Crystal record: Mg4HgSeTe4 (I-4)

This crystal was derived from Cd4HgSeTe4 (I-4; itself made from CdTe by substitution) by replacing Cd by Mg.

r2SCAN: meta-GGA DFT (VASP), gave the structure
HSE06: hybrid DFT (VASP), at the r2SCAN geometry
PBEsol: plane-wave DFT (VASP), relaxed for itself

Computing times, on virtual CPUs of a shared AMD EPYC server
Method | k-points | One run
r2SCAN (VASP) | 4×4×4 | not given
r2SCAN (GPAW) | 4×4×4 | 6.3 min on 8 CPUs
PBEsol (VASP) | 4×4×4 | not given
GLLB-SC (GPAW) | 4×4×4 | 1.9 min on 2 CPUs
TASK (GPAW) | 4×4×4 | 4.7 min on 2 CPUs
r2SCANh (VASP) | 3×3×3 | not given
HSE06 (VASP) | 3×3×3 | not given
One run is the wall time to compute the 10-atom cell from scratch, at fixed geometry with those k-points, plus any analysis of its bands, orbitals and charges, which differs between methods.

Spin-orbit coupling is left out of the properties listed below, though the crystal holds Hg and Te.

{"space_group": "I-4 (No. 82)", "abc_angstrom": [10.074, 10.074, 6.38], "angles": [90, 90, 90], "sites": [["Se", "2a", 0, 0, 0], ["Mg", "8g", 0.1894, 0.0939, 0.2324], ["Te", "8g", 0.3966, 0.2076, 0.0052], ["Hg", "2c", 0, 0.5, 0.25]]}

Mg has 1 Se at 2.59 and 3 Te at 2.79 to 2.80 Å; Hg has 4 Te at 2.85 Å.

Property | Method and value
Band gap (eV) | r2SCAN gives 2.18, HSE06 gives 2.47, PBEsol gives 1.62
Formation energy (eV/atom) | r2SCAN gives −0.953, PBEsol gives −0.752
Volume per atom (Å³) | r2SCAN gives 32.37, PBEsol gives 32.01
Bulk modulus (GPa) | r2SCAN gives 40, PBEsol gives 39
Harmonic-mean electron mass (m_e) | r2SCAN gives 0.205, PBEsol gives 0.152
Harmonic-mean hole mass (m_e) | r2SCAN gives 0.50, PBEsol gives 0.40

In r2SCAN the gap is direct; the valence edge is mainly Te p; the conduction edge is mainly Te s and Hg s. TASK in the program GPAW disagrees on the harmonic-mean electron mass, giving 1.423 m_e. GLLB-SC in the program GPAW disagrees on the band gap, giving 3.12 eV.

At 0 K, PBEsol finds no imaginary vibration at the zone centre.